Relaxed structures: Pb2Si6CGe7

Hydrostatic pressure was applied to Pb2Si6CGe7. The atoms and the lattice relaxed at each pressure.

Pb2Si6CGe7 (P3m1), at 0.5 GPa, relaxed in PBEsol:
{"group": "P3m1", "cell": {"a": 3.895, "c": 26.418}, "sites": [["C", "1b", "1/3", "2/3", 0.7489], ["Ge", "1b", "1/3", "2/3", 0.0051], ["Ge", "1b", "1/3", "2/3", 0.2472], ["Ge", "1b", "1/3", "2/3", 0.5218], ["Ge", "1c", "2/3", "1/3", 0.1256], ["Ge", "1c", "2/3", "1/3", 0.3685], ["Ge", "1c", "2/3", "1/3", 0.642], ["Ge", "1c", "2/3", "1/3", 0.8506], ["Pb", "1c", "2/3", "1/3", 0.4709], ["Pb", "1c", "2/3", "1/3", 0.9531], ["Si", "1b", "1/3", "2/3", 0.095], ["Si", "1b", "1/3", "2/3", 0.3386], ["Si", "1b", "1/3", "2/3", 0.612], ["Si", "1b", "1/3", "2/3", 0.8208], ["Si", "1c", "2/3", "1/3", 0.2167], ["Si", "1c", "2/3", "1/3", 0.7331]]}

Pb2Si6CGe7 (P3m1), at 1 GPa, relaxed in PBEsol:
{"group": "P3m1", "cell": {"a": 3.886, "c": 26.364}, "sites": [["C", "1b", "1/3", "2/3", 0.7488], ["Ge", "1b", "1/3", "2/3", 0.0052], ["Ge", "1b", "1/3", "2/3", 0.2473], ["Ge", "1b", "1/3", "2/3", 0.5218], ["Ge", "1c", "2/3", "1/3", 0.1256], ["Ge", "1c", "2/3", "1/3", 0.3685], ["Ge", "1c", "2/3", "1/3", 0.642], ["Ge", "1c", "2/3", "1/3", 0.8506], ["Pb", "1c", "2/3", "1/3", 0.4708], ["Pb", "1c", "2/3", "1/3", 0.953], ["Si", "1b", "1/3", "2/3", 0.095], ["Si", "1b", "1/3", "2/3", 0.3386], ["Si", "1b", "1/3", "2/3", 0.6119], ["Si", "1b", "1/3", "2/3", 0.8208], ["Si", "1c", "2/3", "1/3", 0.2167], ["Si", "1c", "2/3", "1/3", 0.7331]]}

Pb2Si6CGe7 (P3m1), at 1.5 GPa, relaxed in PBEsol:
{"group": "P3m1", "cell": {"a": 3.877, "c": 26.319}, "sites": [["C", "1b", "1/3", "2/3", 0.7488], ["Ge", "1b", "1/3", "2/3", 0.0052], ["Ge", "1b", "1/3", "2/3", 0.2473], ["Ge", "1b", "1/3", "2/3", 0.5219], ["Ge", "1c", "2/3", "1/3", 0.1256], ["Ge", "1c", "2/3", "1/3", 0.3685], ["Ge", "1c", "2/3", "1/3", 0.642], ["Ge", "1c", "2/3", "1/3", 0.8507], ["Pb", "1c", "2/3", "1/3", 0.4707], ["Pb", "1c", "2/3", "1/3", 0.953], ["Si", "1b", "1/3", "2/3", 0.095], ["Si", "1b", "1/3", "2/3", 0.3386], ["Si", "1b", "1/3", "2/3", 0.612], ["Si", "1b", "1/3", "2/3", 0.8208], ["Si", "1c", "2/3", "1/3", 0.2167], ["Si", "1c", "2/3", "1/3", 0.7332]]}
